Relaxed structures: ZnO

A uniaxial stress strained ZnO along [001]. Positive strain is tensile. The atoms and the rest of the lattice relaxed, so that the only stress is the imposed one.

ZnO (F-43m), relaxed in mBEEF (VASP):
{"group": "F-43m", "cell": {"a": 4.591}, "sites": [["O", "4d", 0.25, 0.25, 0.75], ["Zn", "4a", 0, 0, 0]]}

ZnO (F-43m), relaxed in PBEsol0 (our DFT code):
{"group": "F-43m", "cell": {"a": 4.52}, "sites": [["O", "4d", 0.25, 0.25, 0.75], ["Zn", "4a", 0, 0, 0]]}

ZnO (F-43m), -2.4% uniaxial strain along [001], relaxed in HSE06 (our DFT code):
{"group": "I-4m2", "cell": {"a": 3.265, "c": 4.46}, "sites": [["O", "2d", 0, 0.5, 0.75], ["Zn", "2a", 0, 0, 0]]}

ZnO (F-43m), -2.4% uniaxial strain along [001], relaxed in PBEsol (VASP):
{"group": "I-4m2", "cell": {"a": 3.257, "c": 4.449}, "sites": [["O", "2d", 0, 0.5, 0.75], ["Zn", "2a", 0, 0, 0]]}

ZnO (F-43m), -2.4% uniaxial strain along [001], relaxed in r2SCAN (our DFT code):
{"group": "I-4m2", "cell": {"a": 3.253, "c": 4.443}, "sites": [["O", "2d", 0, 0.5, 0.75], ["Zn", "2a", 0, 0, 0]]}

ZnO (F-43m), -2.4% uniaxial strain along [001], relaxed in LDA (Quantum ESPRESSO):
{"group": "I-4m2", "cell": {"a": 3.213, "c": 4.387}, "sites": [["O", "2d", 0, 0.5, 0.75], ["Zn", "2a", 0, 0, 0]]}

ZnO (F-43m), -2.4% uniaxial strain along [001], relaxed in rSCAN (VASP):
{"group": "I-4m2", "cell": {"a": 3.257, "c": 4.448}, "sites": [["O", "2d", 0, 0.5, 0.75], ["Zn", "2a", 0, 0, 0]]}

ZnO (F-43m), -2.4% uniaxial strain along [001], relaxed in PBEsol0 (our DFT code):
{"group": "I-4m2", "cell": {"a": 3.23, "c": 4.412}, "sites": [["O", "2d", 0, 0.5, 0.75], ["Zn", "2a", 0, 0, 0]]}

ZnO (F-43m), -1.2% uniaxial strain along [001], relaxed in HSE06 (our DFT code):
{"group": "I-4m2", "cell": {"a": 3.248, "c": 4.515}, "sites": [["O", "2c", 0, 0.5, 0.25], ["Zn", "2a", 0, 0, 0]]}

ZnO (F-43m), -1.2% uniaxial strain along [001], relaxed in PBEsol (VASP):
{"group": "I-4m2", "cell": {"a": 3.24, "c": 4.504}, "sites": [["O", "2d", 0, 0.5, 0.75], ["Zn", "2a", 0, 0, 0]]}

ZnO (F-43m), -1.2% uniaxial strain along [001], relaxed in r2SCAN (our DFT code):
{"group": "I-4m2", "cell": {"a": 3.236, "c": 4.498}, "sites": [["O", "2c", 0, 0.5, 0.25], ["Zn", "2a", 0, 0, 0]]}

ZnO (F-43m), -1.2% uniaxial strain along [001], relaxed in LDA (Quantum ESPRESSO):
{"group": "I-4m2", "cell": {"a": 3.195, "c": 4.441}, "sites": [["O", "2d", 0, 0.5, 0.75], ["Zn", "2a", 0, 0, 0]]}

ZnO (F-43m), -1.2% uniaxial strain along [001], relaxed in rSCAN (VASP):
{"group": "I-4m2", "cell": {"a": 3.24, "c": 4.503}, "sites": [["O", "2d", 0, 0.5, 0.75], ["Zn", "2a", 0, 0, 0]]}

ZnO (F-43m), -1.2% uniaxial strain along [001], relaxed in mBEEF (VASP):
{"group": "I-4m2", "cell": {"a": 3.289, "c": 4.536}, "sites": [["O", "2d", 0, 0.5, 0.75], ["Zn", "2a", 0, 0, 0]]}

ZnO (F-43m), -1.2% uniaxial strain along [001], relaxed in PBEsol0 (our DFT code):
{"group": "I-4m2", "cell": {"a": 3.213, "c": 4.466}, "sites": [["O", "2d", 0, 0.5, 0.75], ["Zn", "2a", 0, 0, 0]]}

ZnO (F-43m), +1.2% uniaxial strain along [001], relaxed in HSE06 (our DFT code):
{"group": "I-4m2", "cell": {"a": 3.215, "c": 4.625}, "sites": [["O", "2d", 0, 0.5, 0.75], ["Zn", "2a", 0, 0, 0]]}

ZnO (F-43m), +1.2% uniaxial strain along [001], relaxed in PBEsol (VASP):
{"group": "I-4m2", "cell": {"a": 3.207, "c": 4.613}, "sites": [["O", "2d", 0, 0.5, 0.75], ["Zn", "2a", 0, 0, 0]]}

ZnO (F-43m), +1.2% uniaxial strain along [001], relaxed in r2SCAN (our DFT code):
{"group": "I-4m2", "cell": {"a": 3.202, "c": 4.607}, "sites": [["O", "2d", 0, 0.5, 0.75], ["Zn", "2a", 0, 0, 0]]}

ZnO (F-43m), +1.2% uniaxial strain along [001], relaxed in LDA (Quantum ESPRESSO):
{"group": "I-4m2", "cell": {"a": 3.162, "c": 4.549}, "sites": [["O", "2d", 0, 0.5, 0.75], ["Zn", "2a", 0, 0, 0]]}

ZnO (F-43m), +1.2% uniaxial strain along [001], relaxed in rSCAN (VASP):
{"group": "I-4m2", "cell": {"a": 3.205, "c": 4.612}, "sites": [["O", "2d", 0, 0.5, 0.75], ["Zn", "2a", 0, 0, 0]]}

ZnO (F-43m), +1.2% uniaxial strain along [001], relaxed in mBEEF (VASP):
{"group": "I-4m2", "cell": {"a": 3.231, "c": 4.646}, "sites": [["O", "2d", 0, 0.5, 0.75], ["Zn", "2a", 0, 0, 0]]}

ZnO (F-43m), +1.2% uniaxial strain along [001], relaxed in PBEsol0 (our DFT code):
{"group": "I-4m2", "cell": {"a": 3.18, "c": 4.575}, "sites": [["O", "2d", 0, 0.5, 0.75], ["Zn", "2a", 0, 0, 0]]}

ZnO (F-43m), +2.4% uniaxial strain along [001], relaxed in HSE06 (our DFT code):
{"group": "I-4m2", "cell": {"a": 3.199, "c": 4.68}, "sites": [["O", "2d", 0, 0.5, 0.75], ["Zn", "2a", 0, 0, 0]]}

ZnO (F-43m), +2.4% uniaxial strain along [001], relaxed in PBEsol (VASP):
{"group": "I-4m2", "cell": {"a": 3.19, "c": 4.668}, "sites": [["O", "2d", 0, 0.5, 0.75], ["Zn", "2a", 0, 0, 0]]}

ZnO (F-43m), +2.4% uniaxial strain along [001], relaxed in r2SCAN (our DFT code):
{"group": "I-4m2", "cell": {"a": 3.186, "c": 4.662}, "sites": [["O", "2d", 0, 0.5, 0.75], ["Zn", "2a", 0, 0, 0]]}

ZnO (F-43m), +2.4% uniaxial strain along [001], relaxed in LDA (Quantum ESPRESSO):
{"group": "I-4m2", "cell": {"a": 3.145, "c": 4.603}, "sites": [["O", "2d", 0, 0.5, 0.75], ["Zn", "2a", 0, 0, 0]]}

ZnO (F-43m), +2.4% uniaxial strain along [001], relaxed in rSCAN (VASP):
{"group": "I-4m2", "cell": {"a": 3.189, "c": 4.667}, "sites": [["O", "2d", 0, 0.5, 0.75], ["Zn", "2a", 0, 0, 0]]}

ZnO (F-43m), +2.4% uniaxial strain along [001], relaxed in mBEEF (VASP):
{"group": "I-4m2", "cell": {"a": 3.222, "c": 4.701}, "sites": [["O", "2d", 0, 0.5, 0.75], ["Zn", "2a", 0, 0, 0]]}

ZnO (F-43m), +2.4% uniaxial strain along [001], relaxed in PBEsol0 (our DFT code):
{"group": "I-4m2", "cell": {"a": 3.163, "c": 4.629}, "sites": [["O", "2d", 0, 0.5, 0.75], ["Zn", "2a", 0, 0, 0]]}

ZnO (F-43m), +2.4% uniaxial strain along [001], other dimensions held, relaxed in HSE06 (our DFT code):
{"group": "I-4m2", "cell": {"a": 3.232, "c": 4.68}, "sites": [["O", "2d", 0, 0.5, 0.75], ["Zn", "2a", 0, 0, 0]]}

ZnO (F-43m), +2.4% uniaxial strain along [001], other dimensions held, relaxed in PBEsol (VASP):
{"group": "I-4m2", "cell": {"a": 3.223, "c": 4.668}, "sites": [["O", "2d", 0, 0.5, 0.75], ["Zn", "2a", 0, 0, 0]]}

ZnO (F-43m), +2.4% uniaxial strain along [001], other dimensions held, relaxed in r2SCAN (our DFT code):
{"group": "I-4m2", "cell": {"a": 3.219, "c": 4.662}, "sites": [["O", "2d", 0, 0.5, 0.75], ["Zn", "2a", 0, 0, 0]]}

ZnO (F-43m), +2.4% uniaxial strain along [001], other dimensions held, relaxed in LDA (Quantum ESPRESSO):
{"group": "I-4m2", "cell": {"a": 3.178, "c": 4.603}, "sites": [["O", "2d", 0, 0.5, 0.75], ["Zn", "2a", 0, 0, 0]]}

ZnO (F-43m), +2.4% uniaxial strain along [001], other dimensions held, relaxed in rSCAN (VASP):
{"group": "I-4m2", "cell": {"a": 3.223, "c": 4.667}, "sites": [["O", "2d", 0, 0.5, 0.75], ["Zn", "2a", 0, 0, 0]]}

ZnO (F-43m), +2.4% uniaxial strain along [001], other dimensions held, relaxed in mBEEF (VASP):
{"group": "I-4m2", "cell": {"a": 3.246, "c": 4.701}, "sites": [["O", "2d", 0, 0.5, 0.75], ["Zn", "2a", 0, 0, 0]]}

ZnO (F-43m), +2.4% uniaxial strain along [001], other dimensions held, relaxed in PBEsol0 (our DFT code):
{"group": "I-4m2", "cell": {"a": 3.197, "c": 4.629}, "sites": [["O", "2d", 0, 0.5, 0.75], ["Zn", "2a", 0, 0, 0]]}
